Magnetic moments of La3Ni2Ga9 (Immm)

The starting structure is that of Y3Pt2Ga9 (Immm), with Pt replaced by Ni, and Y replaced by La.

VASP relaxed the atoms and the lattice in PBE, with PBE PAW potentials (Ni_pv, Ga_d, La), a 520 eV cutoff, Gaussian smearing of 0.1 eV and 7×7×7 k-points along the computed cell's own vectors. The spins are collinear and spin–orbit coupling is left out, so no moment has an orbital part. An atom's moment is the part within a sphere round it, so the atoms' moments needn't add up to the cell's.

Computing times, on virtual CPUs of a shared Intel Xeon server
Method | k-points | Work | Runs | Total CPU time
PBE (VASP) | 7×7×7 | 1 cell of 14 atoms, relaxed | 7 | 51 h
A total includes any relaxation, mostly from another method's geometry, and further runs for band edges, spin states, other properties or references, whose cells and meshes can differ.

The PBE formation energy is against the pure elements, each relaxed by the same method, and has no fitted corrections. In a test on known compounds, such values lay typically 0.05 eV per atom from measured enthalpies, and over 0.18 in one case of ten. It doesn't show whether the crystal is stable against other compounds.

The crystal is orthorhombic (Immm). Its 14-atom cell in extended XYZ format, in Å:
14
Lattice="4.3403 0 0 -2.1701 5.0042 6.2874 2.1701 -5.0042 6.2874" pbc="T T T"
Ni 4.34 -2.244 6.287
Ni 0 2.244 6.287
Ga 2.17 0 6.287
Ga 2.17 1.355 10.534
Ga 2.17 -1.355 2.041
Ga 2.17 -1.355 10.534
Ga 2.17 1.355 2.041
Ga 2.17 2.225 7.845
Ga 2.17 -2.225 4.729
Ga 2.17 -2.225 7.845
Ga 2.17 2.225 4.729
La 0 0 0
La 0 0 3.995
La 0 0 8.58

Spin moments in μB, in the same order of atoms:
PBE: 0.00 0.00 0.00 0.00 0.00 0.00 0.00 0.00 0.00 0.00 0.00 0.00 0.00 0.00

Property | Method and value
Net spin moment of the 14-atom cell | PBE gives 0.00 μB
Formation energy | PBE gives −0.561 eV/atom
Volume | PBE gives 19.51 Å³ per atom

In PBE the state given has no atom with a moment of 0.1 μB or more, and no gap or one of under 0.1 eV. Its spins started with sizes of 1.5 μB on Ni. The crystal was first relaxed from a start with parallel spins, and two other patterns of signs were then tried at that geometry. Both ended with much the same moments as the first. An order that wasn't tried may lie lower. The relaxation kept the symmetry of the atoms and their starting spins. Any distortions of under 0.02 Å were then averaged out.